Relaxed structures: Nb2S3Te

One point defect at a time was put into Nb2S3Te: Nb vacancy (5-fold site); H interstitial. The perfect cell has 24 atoms. Its lattice was held, and the atoms relaxed.

A neutral Nb vacancy (5-fold site) in Nb2S3Te (Pmn21), 24-atom cell, relaxed in PBE+D3(BJ):
23
Lattice="6.5614 0 0 3.2807 -5.8972 0 -3.2807 0 -12.767" pbc="T T T"
Te 4.921 -4.968 -12.027
Te -1.64 -0.518 -11.344
S 0.014 -3.402 -11.061
S 3.267 -3.402 -11.061
Nb 3.344 -5.213 -9.403
Nb 6.498 -5.213 -9.403
Nb 4.921 -2.553 -9.351
S 1.64 -0.872 -8.637
S -1.64 -0.479 -7.957
S 0.002 -3.483 -7.84
S 3.279 -3.483 -7.84
Te 3.291 -5.486 -5.077
Te 6.551 -5.486 -5.077
S 4.921 -2.573 -4.657
S 1.64 -2.585 -4.633
Nb 3.3 -3.476 -3.065
Nb 6.542 -3.476 -3.065
Nb 4.921 -0.736 -3.055
Nb 1.64 -0.727 -3.042
S 3.284 -5.505 -1.613
S 6.558 -5.505 -1.613
S 1.64 -2.584 -1.466
S 4.921 -2.567 -1.431

A neutral H interstitial in Nb2S3Te (Pmn21), 24-atom cell, relaxed in PBE+D3(BJ):
25
Lattice="6.5614 0 0 3.2807 -5.8972 0 -3.2807 0 -12.767" pbc="T T T"
Te -1.575 -0.458 -11.59
Te 1.706 -0.46 -11.58
S 0.067 -3.37 -11.14
S 3.345 -3.37 -11.14
Nb 1.706 -2.465 -9.561
Nb 4.987 -2.462 -9.568
Nb 3.345 -5.223 -9.537
Nb 6.628 -5.223 -9.537
S -1.575 -0.436 -8.108
S 1.706 -0.435 -8.105
S 0.064 -3.364 -7.956
S 3.348 -3.364 -7.956
Te 3.333 -5.533 -5.242
Te 6.64 -5.533 -5.242
S 4.987 -2.584 -4.798
S 1.706 -2.59 -4.716
H 4.987 -4.61 -3.319
Nb 3.384 -3.546 -3.181
Nb 6.589 -3.546 -3.181
Nb 1.706 -0.656 -3.151
Nb 4.987 -0.745 -3.186
S 3.298 -5.568 -1.682
S 6.675 -5.568 -1.682
S 1.706 -2.604 -1.607
S 4.987 -2.581 -1.575
